Relaxed structures: Cd2Zn3S5

In Cd2Zn3S5, every S atom was replaced by Se or Te. Each began in the structure of Cd2Zn3S5, and the atoms and the lattice relaxed within its symmetry.

Cd2Zn3S5 (R3m), relaxed in LDA (CP2K):
{"group": "R3m", "cell": {"a": 3.867, "c": 48.26}, "sites": [["Cd", "3a", 0, 0, 0.0023], ["Cd", "3a", 0, 0, 0.8668], ["S", "3a", 0, 0, 0.054], ["S", "3a", 0, 0, 0.314], ["S", "3a", 0, 0, 0.5119], ["S", "3a", 0, 0, 0.783], ["S", "3a", 0, 0, 0.9185], ["Zn", "3a", 0, 0, 0.2665], ["Zn", "3a", 0, 0, 0.4643], ["Zn", "3a", 0, 0, 0.7354]]}

Cd2Zn3Se5 (R3m), relaxed in PBEsol (VASP):
{"group": "R3m", "cell": {"a": 4.098, "c": 50.838}, "sites": [["Cd", "3a", 0, 0, 0.0019], ["Cd", "3a", 0, 0, 0.8667], ["Se", "3a", 0, 0, 0.0535], ["Se", "3a", 0, 0, 0.3144], ["Se", "3a", 0, 0, 0.5126], ["Se", "3a", 0, 0, 0.7831], ["Se", "3a", 0, 0, 0.9183], ["Zn", "3a", 0, 0, 0.2665], ["Zn", "3a", 0, 0, 0.4646], ["Zn", "3a", 0, 0, 0.7351]]}

Cd2Zn3Se5 (R3m), relaxed in LDA (CP2K):
{"group": "R3m", "cell": {"a": 4.059, "c": 50.436}, "sites": [["Cd", "3a", 0, 0, 0.1332], ["Cd", "3a", 0, 0, 0.998], ["Se", "3a", 0, 0, 0.0817], ["Se", "3a", 0, 0, 0.2169], ["Se", "3a", 0, 0, 0.4875], ["Se", "3a", 0, 0, 0.6856], ["Se", "3a", 0, 0, 0.9464], ["Zn", "3a", 0, 0, 0.2649], ["Zn", "3a", 0, 0, 0.5354], ["Zn", "3a", 0, 0, 0.7336]]}

Cd2Zn3Te5 (R3m), relaxed in LDA (CP2K):
{"group": "R3m", "cell": {"a": 4.366, "c": 54.072}, "sites": [["Cd", "3a", 0, 0, 0.0018], ["Cd", "3a", 0, 0, 0.8668], ["Te", "3a", 0, 0, 0.0531], ["Te", "3a", 0, 0, 0.3147], ["Te", "3a", 0, 0, 0.5131], ["Te", "3a", 0, 0, 0.7831], ["Te", "3a", 0, 0, 0.9181], ["Zn", "3a", 0, 0, 0.2664], ["Zn", "3a", 0, 0, 0.4648], ["Zn", "3a", 0, 0, 0.7348]]}

Cd2Zn3Se5 (R3m), held on the lattice of Cd2Zn3S5, relaxed in PBEsol (VASP):
{"group": "R3m", "cell": {"a": 3.904, "c": 48.549}, "sites": [["Cd", "3a", 0, 0, 0.1327], ["Cd", "3a", 0, 0, 0.9973], ["Se", "3a", 0, 0, 0.0814], ["Se", "3a", 0, 0, 0.2169], ["Se", "3a", 0, 0, 0.4881], ["Se", "3a", 0, 0, 0.6859], ["Se", "3a", 0, 0, 0.9459], ["Zn", "3a", 0, 0, 0.2651], ["Zn", "3a", 0, 0, 0.5361], ["Zn", "3a", 0, 0, 0.734]]}

Cd2Zn3Se5 (R3m), held on the lattice of Cd2Zn3S5, relaxed in LDA (CP2K):
{"group": "R3m", "cell": {"a": 3.867, "c": 48.26}, "sites": [["Cd", "3a", 0, 0, 0.0028], ["Cd", "3a", 0, 0, 0.8673], ["Se", "3a", 0, 0, 0.054], ["Se", "3a", 0, 0, 0.314], ["Se", "3a", 0, 0, 0.5119], ["Se", "3a", 0, 0, 0.7831], ["Se", "3a", 0, 0, 0.9186], ["Zn", "3a", 0, 0, 0.2661], ["Zn", "3a", 0, 0, 0.464], ["Zn", "3a", 0, 0, 0.735]]}
